Relaxed structures: Pt8GeSi7

Biaxial strain was applied to Pt8GeSi7 in the (010) plane. Positive strain is tensile. Indices refer to the conventional cell of the ordered crystal (Cm). The atoms and the rest of the lattice relaxed, so that the only stress is the imposed one.

Pt8GeSi7 (Cm), -0.5% biaxial strain in the (010) plane, relaxed in PBE (GPAW):
{"group": "Cm", "cell": {"a": 12.007, "b": 7.333, "c": 5.647, "beta": 90.11}, "sites": [["Ge", "2a", 0.3306, 0.5, 0.8195], ["Pt", "2a", 0.0285, 0.5, 0.0068], ["Pt", "2a", 0.0289, 0, 0.003], ["Pt", "2a", 0.4721, 0, 0.5064], ["Pt", "2a", 0.476, 0.5, 0.4974], ["Pt", "4b", 0.2191, 0.2425, 0.9993], ["Pt", "4b", 0.2781, 0.2468, 0.4934], ["Si", "2a", 0.1674, 0, 0.3191], ["Si", "2a", 0.1674, 0.5, 0.3225], ["Si", "2a", 0.3332, 0, 0.8211], ["Si", "4b", 0.0832, 0.2498, 0.6795], ["Si", "4b", 0.4176, 0.2489, 0.1799]]}

Pt8GeSi7 (Cm), +0.5% biaxial strain in the (010) plane, relaxed in PBE (GPAW):
{"group": "Cm", "cell": {"a": 12.128, "b": 7.252, "c": 5.703, "beta": 90.11}, "sites": [["Ge", "2a", 0.3321, 0.5, 0.8181], ["Pt", "2a", 0.0281, 0.5, 0.0077], ["Pt", "2a", 0.0284, 0, 0.004], ["Pt", "2a", 0.4724, 0, 0.5074], ["Pt", "2a", 0.4767, 0.5, 0.4979], ["Pt", "4b", 0.2193, 0.2423, 0.9988], ["Pt", "4b", 0.2776, 0.2468, 0.4922], ["Si", "2a", 0.1661, 0, 0.3178], ["Si", "2a", 0.1661, 0.5, 0.3211], ["Si", "2a", 0.3344, 0, 0.8199], ["Si", "4b", 0.0845, 0.2499, 0.6809], ["Si", "4b", 0.4163, 0.2488, 0.1811]]}

Pt8GeSi7 (Cm), +1% biaxial strain in the (010) plane, relaxed in PBE (GPAW):
{"group": "Cm", "cell": {"a": 12.188, "b": 7.21, "c": 5.732, "beta": 90.11}, "sites": [["Ge", "2a", 0.3327, 0.5, 0.8173], ["Pt", "2a", 0.0278, 0.5, 0.0082], ["Pt", "2a", 0.0282, 0, 0.0045], ["Pt", "2a", 0.4726, 0, 0.508], ["Pt", "2a", 0.4771, 0.5, 0.4982], ["Pt", "4b", 0.2195, 0.2422, 0.9986], ["Pt", "4b", 0.2774, 0.2467, 0.4916], ["Si", "2a", 0.1655, 0, 0.3171], ["Si", "2a", 0.1655, 0.5, 0.3204], ["Si", "2a", 0.335, 0, 0.8192], ["Si", "4b", 0.0852, 0.2499, 0.6816], ["Si", "4b", 0.4157, 0.2488, 0.1816]]}

Pt8GeSi7 (Cm), +1% biaxial strain in the (010) plane, other dimensions held, relaxed in PBE (GPAW):
{"group": "Cm", "cell": {"a": 12.188, "b": 7.292, "c": 5.732, "beta": 90.11}, "sites": [["Ge", "2a", 0.332, 0.5, 0.8171], ["Pt", "2a", 0.0277, 0.5, 0.0101], ["Pt", "2a", 0.0281, 0, 0.0059], ["Pt", "2a", 0.4727, 0, 0.5098], ["Pt", "2a", 0.4775, 0.5, 0.4997], ["Pt", "4b", 0.2195, 0.2419, 0.9969], ["Pt", "4b", 0.2773, 0.2468, 0.4902], ["Si", "2a", 0.1661, 0.5, 0.3206], ["Si", "2a", 0.1663, 0, 0.3166], ["Si", "2a", 0.3343, 0, 0.8192], ["Si", "4b", 0.0845, 0.2499, 0.6816], ["Si", "4b", 0.4164, 0.2489, 0.1818]]}
